Relaxed structures: Mg4IrPdGe2

In Mg4IrPdGe2, every Pd atom was replaced by Cu, Rh or Ag. Each began in the structure of Mg4IrPdGe2, and the atoms and the lattice relaxed within its symmetry.

Mg4IrPdGe2 (P-6m2), relaxed in optB88-vdW (VASP):
{"group": "P-6m2", "cell": {"a": 4.365, "c": 8.61}, "sites": [["Ge", "1c", "1/3", "2/3", 0], ["Ge", "1d", "1/3", "2/3", 0.5], ["Ir", "1e", "2/3", "1/3", 0], ["Mg", "2g", 0, 0, 0.1638], ["Mg", "2i", "2/3", "1/3", 0.3279], ["Pd", "1b", 0, 0, 0.5]]}

Mg4IrPdGe2 (P-6m2), relaxed in r2SCAN-L (VASP):
{"group": "P-6m2", "cell": {"a": 4.344, "c": 8.584}, "sites": [["Ge", "1c", "1/3", "2/3", 0], ["Ge", "1d", "1/3", "2/3", 0.5], ["Ir", "1e", "2/3", "1/3", 0], ["Mg", "2g", 0, 0, 0.1624], ["Mg", "2i", "2/3", "1/3", 0.3288], ["Pd", "1b", 0, 0, 0.5]]}

Mg4IrPdGe2 (P-6m2), relaxed in r2SCAN+SOC (our DFT code):
{"group": "P-6m2", "cell": {"a": 4.324, "c": 8.643}, "sites": [["Ge", "1c", "1/3", "2/3", 0], ["Ge", "1d", "1/3", "2/3", 0.5], ["Ir", "1e", "2/3", "1/3", 0], ["Mg", "2g", 0, 0, 0.1615], ["Mg", "2i", "2/3", "1/3", 0.3293], ["Pd", "1b", 0, 0, 0.5]]}

Mg4IrPdGe2 (P-6m2), relaxed in HISS (our DFT code):
{"group": "P-6m2", "cell": {"a": 4.308, "c": 8.611}, "sites": [["Ge", "1c", "1/3", "2/3", 0], ["Ge", "1d", "1/3", "2/3", 0.5], ["Ir", "1e", "2/3", "1/3", 0], ["Mg", "2g", 0, 0, 0.1638], ["Mg", "2i", "2/3", "1/3", 0.3318], ["Pd", "1b", 0, 0, 0.5]]}

Mg4IrPdGe2 (P-6m2), relaxed in HSE06 (our DFT code):
{"group": "P-6m2", "cell": {"a": 4.324, "c": 8.611}, "sites": [["Ge", "1c", "1/3", "2/3", 0], ["Ge", "1d", "1/3", "2/3", 0.5], ["Ir", "1e", "2/3", "1/3", 0], ["Mg", "2g", 0, 0, 0.1646], ["Mg", "2i", "2/3", "1/3", 0.3313], ["Pd", "1b", 0, 0, 0.5]]}

Mg4IrPdGe2 (P-6m2), relaxed in LDA (SIESTA):
{"group": "P-6m2", "cell": {"a": 4.306, "c": 8.489}, "sites": [["Ge", "1c", "1/3", "2/3", 0], ["Ge", "1d", "1/3", "2/3", 0.5], ["Ir", "1e", "2/3", "1/3", 0], ["Mg", "2g", 0, 0, 0.1644], ["Mg", "2i", "2/3", "1/3", 0.3281], ["Pd", "1b", 0, 0, 0.5]]}

Mg4IrCuGe2 (P-6m2), relaxed in PBEsol (our DFT code):
{"group": "P-6m2", "cell": {"a": 4.294, "c": 8.577}, "sites": [["Cu", "1b", 0, 0, 0.5], ["Ge", "1c", "1/3", "2/3", 0], ["Ge", "1d", "1/3", "2/3", 0.5], ["Ir", "1e", "2/3", "1/3", 0], ["Mg", "2g", 0, 0, 0.1611], ["Mg", "2i", "2/3", "1/3", 0.3267]]}

Mg4IrCuGe2 (P-6m2), relaxed in optB88-vdW (VASP):
{"group": "P-6m2", "cell": {"a": 4.341, "c": 8.605}, "sites": [["Cu", "1b", 0, 0, 0.5], ["Ge", "1c", "1/3", "2/3", 0], ["Ge", "1d", "1/3", "2/3", 0.5], ["Ir", "1e", "2/3", "1/3", 0], ["Mg", "2g", 0, 0, 0.1613], ["Mg", "2i", "2/3", "1/3", 0.3261]]}

Mg4IrCuGe2 (P-6m2), relaxed in r2SCAN+SOC (our DFT code):
{"group": "P-6m2", "cell": {"a": 4.294, "c": 8.635}, "sites": [["Cu", "1b", 0, 0, 0.5], ["Ge", "1c", "1/3", "2/3", 0], ["Ge", "1d", "1/3", "2/3", 0.5], ["Ir", "1e", "2/3", "1/3", 0], ["Mg", "2g", 0, 0, 0.1598], ["Mg", "2i", "2/3", "1/3", 0.3279]]}

Mg4IrCuGe2 (P-6m2), relaxed in HSE06 (our DFT code):
{"group": "P-6m2", "cell": {"a": 4.294, "c": 8.671}, "sites": [["Cu", "1b", 0, 0, 0.5], ["Ge", "1c", "1/3", "2/3", 0], ["Ge", "1d", "1/3", "2/3", 0.5], ["Ir", "1e", "2/3", "1/3", 0], ["Mg", "2g", 0, 0, 0.1601], ["Mg", "2i", "2/3", "1/3", 0.327]]}

Mg4IrCuGe2 (P-6m2), relaxed in LDA (SIESTA):
{"group": "P-6m2", "cell": {"a": 4.281, "c": 8.459}, "sites": [["Cu", "1b", 0, 0, 0.5], ["Ge", "1c", "1/3", "2/3", 0], ["Ge", "1d", "1/3", "2/3", 0.5], ["Ir", "1e", "2/3", "1/3", 0], ["Mg", "2g", 0, 0, 0.1631], ["Mg", "2i", "2/3", "1/3", 0.3268]]}

Mg4IrRhGe2 (P-6m2), relaxed in optB88-vdW (VASP):
{"group": "P-6m2", "cell": {"a": 4.303, "c": 8.728}, "sites": [["Ge", "1c", "1/3", "2/3", 0], ["Ge", "1d", "1/3", "2/3", 0.5], ["Ir", "1e", "2/3", "1/3", 0], ["Mg", "2g", 0, 0, 0.1685], ["Mg", "2i", "2/3", "1/3", 0.3309], ["Rh", "1b", 0, 0, 0.5]]}

Mg4IrRhGe2 (P-6m2), relaxed in r2SCAN-L (VASP):
{"group": "P-6m2", "cell": {"a": 4.286, "c": 8.722}, "sites": [["Ge", "1c", "1/3", "2/3", 0], ["Ge", "1d", "1/3", "2/3", 0.5], ["Ir", "1e", "2/3", "1/3", 0], ["Mg", "2g", 0, 0, 0.1675], ["Mg", "2i", "2/3", "1/3", 0.3318], ["Rh", "1b", 0, 0, 0.5]]}

Mg4IrRhGe2 (P-6m2), relaxed in r2SCAN+SOC (our DFT code):
{"group": "P-6m2", "cell": {"a": 4.266, "c": 8.773}, "sites": [["Ge", "1c", "1/3", "2/3", 0], ["Ge", "1d", "1/3", "2/3", 0.5], ["Ir", "1e", "2/3", "1/3", 0], ["Mg", "2g", 0, 0, 0.1662], ["Mg", "2i", "2/3", "1/3", 0.3322], ["Rh", "1b", 0, 0, 0.5]]}

Mg4IrRhGe2 (P-6m2), relaxed in HISS (our DFT code):
{"group": "P-6m2", "cell": {"a": 4.251, "c": 8.721}, "sites": [["Ge", "1c", "1/3", "2/3", 0], ["Ge", "1d", "1/3", "2/3", 0.5], ["Ir", "1e", "2/3", "1/3", 0], ["Mg", "2g", 0, 0, 0.166], ["Mg", "2i", "2/3", "1/3", 0.3325], ["Rh", "1b", 0, 0, 0.5]]}

Mg4IrRhGe2 (P-6m2), relaxed in LDA (SIESTA):
{"group": "P-6m2", "cell": {"a": 4.258, "c": 8.585}, "sites": [["Ge", "1c", "1/3", "2/3", 0], ["Ge", "1d", "1/3", "2/3", 0.5], ["Ir", "1e", "2/3", "1/3", 0], ["Mg", "2g", 0, 0, 0.1688], ["Mg", "2i", "2/3", "1/3", 0.3307], ["Rh", "1b", 0, 0, 0.5]]}

Mg4IrAgGe2 (P-6m2), relaxed in PBEsol (our DFT code):
{"group": "P-6m2", "cell": {"a": 4.381, "c": 8.659}, "sites": [["Ag", "1b", 0, 0, 0.5], ["Ge", "1c", "1/3", "2/3", 0], ["Ge", "1d", "1/3", "2/3", 0.5], ["Ir", "1e", "2/3", "1/3", 0], ["Mg", "2g", 0, 0, 0.1576], ["Mg", "2i", "2/3", "1/3", 0.3214]]}

Mg4IrAgGe2 (P-6m2), relaxed in optB88-vdW (VASP):
{"group": "P-6m2", "cell": {"a": 4.43, "c": 8.689}, "sites": [["Ag", "1b", 0, 0, 0.5], ["Ge", "1c", "1/3", "2/3", 0], ["Ge", "1d", "1/3", "2/3", 0.5], ["Ir", "1e", "2/3", "1/3", 0], ["Mg", "2g", 0, 0, 0.1575], ["Mg", "2i", "2/3", "1/3", 0.32]]}

Mg4IrAgGe2 (P-6m2), relaxed in r2SCAN+SOC (our DFT code):
{"group": "P-6m2", "cell": {"a": 4.386, "c": 8.714}, "sites": [["Ag", "1b", 0, 0, 0.5], ["Ge", "1c", "1/3", "2/3", 0], ["Ge", "1d", "1/3", "2/3", 0.5], ["Ir", "1e", "2/3", "1/3", 0], ["Mg", "2g", 0, 0, 0.1559], ["Mg", "2i", "2/3", "1/3", 0.3219]]}

Mg4IrAgGe2 (P-6m2), relaxed in HSE06 (our DFT code):
{"group": "P-6m2", "cell": {"a": 4.396, "c": 8.686}, "sites": [["Ag", "1b", 0, 0, 0.5], ["Ge", "1c", "1/3", "2/3", 0], ["Ge", "1d", "1/3", "2/3", 0.5], ["Ir", "1e", "2/3", "1/3", 0], ["Mg", "2g", 0, 0, 0.1549], ["Mg", "2i", "2/3", "1/3", 0.32]]}

Mg4IrAgGe2 (P-6m2), relaxed in LDA (SIESTA):
{"group": "P-6m2", "cell": {"a": 4.371, "c": 8.557}, "sites": [["Ag", "1b", 0, 0, 0.5], ["Ge", "1c", "1/3", "2/3", 0], ["Ge", "1d", "1/3", "2/3", 0.5], ["Ir", "1e", "2/3", "1/3", 0], ["Mg", "2g", 0, 0, 0.1585], ["Mg", "2i", "2/3", "1/3", 0.3209]]}
